Crystal record: Ca3AsFBr2 (P4/mmm)

This crystal was modelled from Ca3AsClBr2 (P4/mmm) by replacing Cl by F.

Method
We optimised the atoms and lattice with plane-wave r2SCAN in our DFT code, keeping the symmetry. We then ran the hybrid HSE06 (our DFT code) on the result. For comparison we relaxed it with PBEsol (our DFT code) and the machine-learned potential SevenNet-0.

Computing times, on virtual CPUs of a shared AMD EPYC server
Method | k-points | One run
r2SCAN (our DFT code) | 5×5×5 | 26 s on 1 CPU
PBEsol (our DFT code) | 5×5×5 | 18 s on 1 CPU
TM (VASP) | 5×5×5 | not given
MS2 (VASP) | 5×5×5 | not given
HSE06 (our DFT code) | 3×3×3 | 30 s on 1 CPU
DSH (VASP) | 3×3×3 | not given
SevenNet-0 | n/a | under 1 s on 1 CPU
One run is the wall time to compute the 7-atom cell from scratch, at fixed geometry with those k-points, plus any analysis of its bands, orbitals and charges, which differs between methods. One run of DSH (VASP) leaves out the run for its permittivity.

A machine-learned potential finds that this structure, once disturbed, distorts and gains at least 125 meV per atom. The formation energy's elemental references include the Br2 molecule.

Structure
The crystal is tetragonal (P4/mmm). Its primitive cell in extended XYZ format, in Å:
7
Lattice="5.6626 0 0 0 5.6626 0 0 0 5.9749" pbc="T T T"
F 2.831 2.831 2.987
Ca 0 0 0
Ca 0 2.831 2.987
Ca 2.831 0 2.987
As 0 0 2.987
Br 0 2.831 0
Br 2.831 0 0

Properties
Band gap (eV): r2SCAN gives 2.09, HSE06 gives 2.61, PBEsol gives 1.57
Formation energy (eV/atom): r2SCAN gives −2.309, PBEsol gives −2.077, SevenNet-0 gives −2.086
Volume per atom (Å³): r2SCAN gives 27.37, PBEsol gives 26.56, SevenNet-0 gives 27.80
Bulk modulus (GPa): PBEsol gives 40, SevenNet-0 gives 38
Harmonic-mean electron mass (m_e): r2SCAN gives 0.421, PBEsol gives 0.378
Harmonic-mean hole mass (m_e): r2SCAN gives 0.39, PBEsol gives 0.32
Long-wavelength refractive index: r2SCAN gives 2.03, PBEsol gives 2.19
Shear modulus (GPa): PBEsol gives 26, SevenNet-0 gives 21

In r2SCAN the gap is direct; the valence edge is mainly As p; the conduction edge is mainly Ca d. The hybrid DSH in the program VASP disagrees on the band gap, giving 3.57 eV.

Stability
At 0 K, r2SCAN finds it unstable, with imaginary vibration at the zone centre (down to 199i cm⁻¹).